Relaxed structures: InGa2N3

In InGa2N3, one Ga atom in 12 (site 1 of 2) was replaced by Mg, Mn or Fe. All runs used one cell of 36 atoms, in which the atoms and the lattice relaxed.

Mg substituting for Ga (site 1 of 2) in InGa2N3 (P63mc), 1 in 12, relaxed in PBE (Quantum ESPRESSO):
{"group": "P31m", "cell": {"a": 5.784, "c": 16.461}, "sites": [["Ga", "1a", 0, 0, 0.8297], ["Ga", "2b", "1/3", "2/3", 0.1706], ["Ga", "2b", "1/3", "2/3", 0.8284], ["Ga", "3c", 0, 0.6677, 0.6717], ["Ga", "3c", 0, 0.6692, 0.3284], ["In", "1a", 0, 0, 0.4992], ["In", "2b", "1/3", "2/3", 0.5015], ["In", "3c", 0, 0.6639, 0.0022], ["Mg", "1a", 0, 0, 0.1708], ["N", "1a", 0, 0, 0.2968], ["N", "1a", 0, 0, 0.6334], ["N", "1a", 0, 0, 0.9484], ["N", "2b", "1/3", "2/3", 0.2921], ["N", "2b", "1/3", "2/3", 0.6349], ["N", "2b", "1/3", "2/3", 0.9462], ["N", "3c", 0, 0.6494, 0.1325], ["N", "3c", 0, 0.6643, 0.4486], ["N", "3c", 0, 0.6676, 0.7914]]}

Mn substituting for Ga (site 1 of 2) in InGa2N3 (P63mc), 1 in 12, spin-polarized, relaxed in PBE (Quantum ESPRESSO):
{"group": "P31m", "cell": {"a": 5.799, "c": 16.333}, "sites": [["Ga", "1a", 0, 0, 0.8294], ["Ga", "2b", "1/3", "2/3", 0.1711], ["Ga", "2b", "1/3", "2/3", 0.8296], ["Ga", "3c", 0, 0.6632, 0.3277], ["Ga", "3c", 0, 0.6663, 0.6716], ["In", "1a", 0, 0, 0.5004], ["In", "2b", "1/3", "2/3", 0.4992], ["In", "3c", 0, 0.6669, 0.0014], ["Mn", "1a", 0, 0, 0.1713], ["N", "1a", 0, 0, 0.2883], ["N", "1a", 0, 0, 0.6345], ["N", "1a", 0, 0, 0.9487], ["N", "2b", "1/3", "2/3", 0.2918], ["N", "2b", "1/3", "2/3", 0.6338], ["N", "2b", "1/3", "2/3", 0.949], ["N", "3c", 0, 0.6631, 0.1365], ["N", "3c", 0, 0.6664, 0.7922], ["N", "3c", 0, 0.6681, 0.4468]]}

Fe substituting for Ga (site 1 of 2) in InGa2N3 (P63mc), 1 in 12, spin-polarized, relaxed in PBE (Quantum ESPRESSO):
{"group": "P31m", "cell": {"a": 5.786, "c": 16.388}, "sites": [["Fe", "1a", 0, 0, 0.1705], ["Ga", "1a", 0, 0, 0.8293], ["Ga", "2b", "1/3", "2/3", 0.1717], ["Ga", "2b", "1/3", "2/3", 0.8292], ["Ga", "3c", 0, 0.6662, 0.3287], ["Ga", "3c", 0, 0.6667, 0.6717], ["In", "1a", 0, 0, 0.5], ["In", "2b", "1/3", "2/3", 0.5002], ["In", "3c", 0, 0.6666, 0.0007], ["N", "1a", 0, 0, 0.2913], ["N", "1a", 0, 0, 0.6342], ["N", "1a", 0, 0, 0.9481], ["N", "2b", "1/3", "2/3", 0.2919], ["N", "2b", "1/3", "2/3", 0.6343], ["N", "2b", "1/3", "2/3", 0.948], ["N", "3c", 0, 0.6644, 0.1347], ["N", "3c", 0, 0.6666, 0.4477], ["N", "3c", 0, 0.6667, 0.7919]]}
